Computed properties of NaAg5As2S8 (Pm)

NaAg5As2S8 was built from Ag3AsS4 (Pmn21) by replacing 16.7% of the Ag by Na in an ordered pattern.

Method
We optimised the atoms and lattice with plane-wave r2SCAN in VASP, keeping the symmetry. We then ran the hybrid HSE06 (VASP) on the result. For comparison we relaxed it with PBEsol (VASP).

Computing times, on virtual CPUs of a shared AMD EPYC server
Method | k-points | One run
r2SCAN (VASP) | 3×4×4 | 5.8 min on 2 CPUs
PBEsol (VASP) | 3×4×4 | 3.1 min on 2 CPUs
M08-HX (VASP) | 2×2×2 | 3.2 min on 16 CPUs
HSE06 (VASP) | 2×2×2 | 2.6 min on 16 CPUs
One run is the wall time to compute the 16-atom cell from scratch, at fixed geometry with those k-points, plus any analysis of its bands, orbitals and charges, which differs between methods.

The formation energy's elemental references include the S8 molecule. Optical values are for the mean permittivity over polarisations, from direct transitions, broadened by 0.1 eV or more, and lack excitons, local fields and phonons. They have a k-mesh of their own (4×6×6), which can leave them a few per cent off. For HSE06 they come from the transitions of r2SCAN, all moved by the difference between the direct gaps, which can jump by a few tenths of an eV where that gap changes its k-point or its bands. The onset of absorption is not the band gap. In tests on known crystals, it was typically 23% too low in PBEsol and 8% too low in r2SCAN, but 9% too high with the hybrid HSE06.

Properties
Band gap (eV): r2SCAN gives 1.01, HSE06 gives 1.80, PBEsol gives 0.45
Formation energy (eV/atom): r2SCAN gives −0.286, PBEsol gives −0.194
Volume per atom (Å³): r2SCAN gives 23.03, PBEsol gives 22.39
Onset of strong absorption (10 per μm), in eV: r2SCAN gives 2.13, HSE06 gives 2.70, PBEsol gives 1.63

In r2SCAN the gap is direct; the valence edge is mainly S p and Ag d; the conduction edge is mainly S p, S s and Ag s. M08-HX typically makes a semiconductor's gap 2.1 eV too wide. The hybrid M08-HX in the program VASP disagrees on the band gap, giving 4.41 eV.

Stability
At 0 K, the machine-learned potential PET-OMAD-S finds no imaginary vibration in a supercell of 64 atoms.

Structure
The crystal is monoclinic (Pm). Its primitive cell in extended XYZ format, in Å:
16
Lattice="8.026 0 0 0 6.9814 0.058 0 0.0562 6.5777" pbc="T T T"
S 0 6.27 2.953
S 4.013 0.694 5.788
S 0 1.637 5.703
S 4.013 5.75 2.386
S 1.794 2.404 2.757
S 2.239 4.591 6.121
S 6.232 2.404 2.757
S 5.787 4.591 6.121
As 0 1.367 3.553
As 4.013 5.614 0.191
Na 0 6.014 0.182
Ag 4.013 1.195 3.165
Ag 2 4.809 3.62
Ag 2.286 2.061 0.303
Ag 6.026 4.809 3.62
Ag 5.74 2.061 0.303